Relaxed structures: ScZnAlO4

A uniaxial stress strained ScZnAlO4 along [0001]. Positive strain is tensile. Indices refer to the conventional cell of the ordered crystal (R3m). The atoms and the rest of the lattice relaxed, so that the only stress is the imposed one.

ScZnAlO4 (R3m), -1.2% uniaxial strain along [0001], relaxed in r2SCAN (VASP):
{"group": "R3m", "cell": {"a": 3.234, "c": 25.009}, "sites": [["Al", "3a", 0, 0, 0.214], ["O", "3a", 0, 0, 0.1394], ["O", "3a", 0, 0, 0.288], ["O", "3a", 0, 0, 0.7024], ["O", "3a", 0, 0, 0.8815], ["Sc", "3a", 0, 0, 0.9945], ["Zn", "3a", 0, 0, 0.7801]]}

ScZnAlO4 (R3m), -1.2% uniaxial strain along [0001], relaxed in PBEsol (VASP):
{"group": "R3m", "cell": {"a": 3.23, "c": 24.966}, "sites": [["Al", "3a", 0, 0, 0.7858], ["O", "3a", 0, 0, 0.1181], ["O", "3a", 0, 0, 0.2979], ["O", "3a", 0, 0, 0.7115], ["O", "3a", 0, 0, 0.8608], ["Sc", "3a", 0, 0, 0.0055], ["Zn", "3a", 0, 0, 0.2203]]}

ScZnAlO4 (R3m), -1.2% uniaxial strain along [0001], relaxed in LDA (SIESTA):
{"group": "R3m", "cell": {"a": 3.201, "c": 24.638}, "sites": [["Al", "3a", 0, 0, 0.7859], ["O", "3a", 0, 0, 0.1186], ["O", "3a", 0, 0, 0.2979], ["O", "3a", 0, 0, 0.7113], ["O", "3a", 0, 0, 0.8613], ["Sc", "3a", 0, 0, 0.0051], ["Zn", "3a", 0, 0, 0.2199]]}

ScZnAlO4 (R3m), -2.4% uniaxial strain along [0001], relaxed in r2SCAN (VASP):
{"group": "R3m", "cell": {"a": 3.247, "c": 24.705}, "sites": [["Al", "3a", 0, 0, 0.786], ["O", "3a", 0, 0, 0.1184], ["O", "3a", 0, 0, 0.2978], ["O", "3a", 0, 0, 0.7118], ["O", "3a", 0, 0, 0.861], ["Sc", "3a", 0, 0, 0.0055], ["Zn", "3a", 0, 0, 0.2196]]}

ScZnAlO4 (R3m), -2.4% uniaxial strain along [0001], relaxed in PBEsol (VASP):
{"group": "R3m", "cell": {"a": 3.244, "c": 24.663}, "sites": [["Al", "3a", 0, 0, 0.2142], ["O", "3a", 0, 0, 0.1388], ["O", "3a", 0, 0, 0.2887], ["O", "3a", 0, 0, 0.7019], ["O", "3a", 0, 0, 0.882], ["Sc", "3a", 0, 0, 0.9945], ["Zn", "3a", 0, 0, 0.78]]}

ScZnAlO4 (R3m), -2.4% uniaxial strain along [0001], relaxed in LDA (SIESTA):
{"group": "R3m", "cell": {"a": 3.214, "c": 24.339}, "sites": [["Al", "3a", 0, 0, 0.2141], ["O", "3a", 0, 0, 0.1383], ["O", "3a", 0, 0, 0.2889], ["O", "3a", 0, 0, 0.7019], ["O", "3a", 0, 0, 0.8815], ["Sc", "3a", 0, 0, 0.9948], ["Zn", "3a", 0, 0, 0.7805]]}

ScZnAlO4 (R3m), -3.6% uniaxial strain along [0001], relaxed in r2SCAN (VASP):
{"group": "R3m", "cell": {"a": 3.26, "c": 24.401}, "sites": [["Al", "3a", 0, 0, 0.214], ["O", "3a", 0, 0, 0.1386], ["O", "3a", 0, 0, 0.2884], ["O", "3a", 0, 0, 0.702], ["O", "3a", 0, 0, 0.8816], ["Sc", "3a", 0, 0, 0.9945], ["Zn", "3a", 0, 0, 0.7808]]}

ScZnAlO4 (R3m), -3.6% uniaxial strain along [0001], relaxed in PBEsol (VASP):
{"group": "R3m", "cell": {"a": 3.258, "c": 24.359}, "sites": [["Al", "3a", 0, 0, 0.7858], ["O", "3a", 0, 0, 0.118], ["O", "3a", 0, 0, 0.2983], ["O", "3a", 0, 0, 0.7111], ["O", "3a", 0, 0, 0.8616], ["Sc", "3a", 0, 0, 0.0055], ["Zn", "3a", 0, 0, 0.2196]]}

ScZnAlO4 (R3m), -3.6% uniaxial strain along [0001], relaxed in LDA (SIESTA):
{"group": "R3m", "cell": {"a": 3.228, "c": 24.039}, "sites": [["Al", "3a", 0, 0, 0.7859], ["O", "3a", 0, 0, 0.1185], ["O", "3a", 0, 0, 0.2983], ["O", "3a", 0, 0, 0.7108], ["O", "3a", 0, 0, 0.8622], ["Sc", "3a", 0, 0, 0.0051], ["Zn", "3a", 0, 0, 0.2192]]}

ScZnAlO4 (R3m), -3.6% uniaxial strain along [0001], other dimensions held, relaxed in r2SCAN (VASP):
{"group": "R3m", "cell": {"a": 3.221, "c": 24.401}, "sites": [["Al", "3a", 0, 0, 0.786], ["O", "3a", 0, 0, 0.1184], ["O", "3a", 0, 0, 0.2977], ["O", "3a", 0, 0, 0.7117], ["O", "3a", 0, 0, 0.8612], ["Sc", "3a", 0, 0, 0.0054], ["Zn", "3a", 0, 0, 0.2195]]}

ScZnAlO4 (R3m), -3.6% uniaxial strain along [0001], other dimensions held, relaxed in PBEsol (VASP):
{"group": "R3m", "cell": {"a": 3.218, "c": 24.359}, "sites": [["Al", "3a", 0, 0, 0.2141], ["O", "3a", 0, 0, 0.1385], ["O", "3a", 0, 0, 0.2888], ["O", "3a", 0, 0, 0.702], ["O", "3a", 0, 0, 0.8819], ["Sc", "3a", 0, 0, 0.9946], ["Zn", "3a", 0, 0, 0.7801]]}

ScZnAlO4 (R3m), -3.6% uniaxial strain along [0001], other dimensions held, relaxed in LDA (SIESTA):
{"group": "R3m", "cell": {"a": 3.189, "c": 24.039}, "sites": [["Al", "3a", 0, 0, 0.2141], ["O", "3a", 0, 0, 0.138], ["O", "3a", 0, 0, 0.289], ["O", "3a", 0, 0, 0.7019], ["O", "3a", 0, 0, 0.8815], ["Sc", "3a", 0, 0, 0.9949], ["Zn", "3a", 0, 0, 0.7805]]}
